Crystal record: Mg3Sn3S2Se4 (P-3m1)

Mg3Sn3S2Se4 was built from Pb3Sn3S2Se4 (P-3m1; itself made from PbSe by substitution) by replacing Pb by Mg.

Our DFT code relaxed the cell in r2SCAN, with our DFT code's soft PAW datasets, plane waves to 500 eV, Gaussian smearing of 0.1 eV. A copy was also relaxed with PBEsol (our DFT code) and the machine-learned potential PET-OMAD-S.

Computing times, on virtual CPUs of a shared AMD EPYC server
Method | k-points | One run
r2SCAN (our DFT code) | 9×9×2 | 79 s on 1 CPU
PBEsol (our DFT code) | 9×9×2 | 45 s on 1 CPU
r2SCAN+rVV10 (VASP) | 9×9×2 | not given
MS-B86bl (VASP) | 9×9×2 | not given
HSE06 (VASP) | 8×8×2 | not given
PET-OMAD-S | n/a | under 1 s on 1 CPU
One run is the wall time to compute the 12-atom cell from scratch, at fixed geometry with those k-points, plus any analysis of its bands, orbitals and charges, which differs between methods. HSE06 (VASP) takes its exact exchange from every second k-point along each axis.

The formation energy's elemental references include the S8 molecule. The density of states is a broadened average over interpolated bands, and can be 20% or more from the value at the Fermi level itself.

The crystal is trigonal (P-3m1). Its primitive cell in fractional coordinates:
a, b, c = 3.976, 3.976, 20.098 Å; α, β, γ = 90°, 90°, 120°
S 0.3333 0.6667 0.9282
S 0.6667 0.3333 0.0718
Se 0 0 0.7805
Se 0.6667 0.3333 0.5928
Se 0.3333 0.6667 0.4072
Se 0 0 0.2195
Sn 0.3333 0.6667 0.6852
Sn 0 0 0.5
Sn 0.6667 0.3333 0.3148
Mg 0 0 0
Mg 0.6667 0.3333 0.8561
Mg 0.3333 0.6667 0.1439

Property | r2SCAN | PBEsol | PET-OMAD-S
Formation energy (eV/atom) | −0.928 | −0.861 | −0.875
Volume per atom (Å³) | 22.93 | 22.27 | 22.15
Bulk modulus (GPa) | n/a | 60 | 60
Density of states within 0.4 eV of E_F (states/eV per atom) | 0.10 | 0.13 | n/a
Shear modulus (GPa) | n/a | 28 | 32
Debye temperature from elasticity (K) | n/a | 280 | 295
Highest phonon at Γ (cm⁻¹) | 317 | 315 | 311

It has no band gap in r2SCAN, and the states at the Fermi level are mainly Sn p and Se p. It has none in HSE06 either.

At 0 K, r2SCAN finds no imaginary vibration at the zone centre.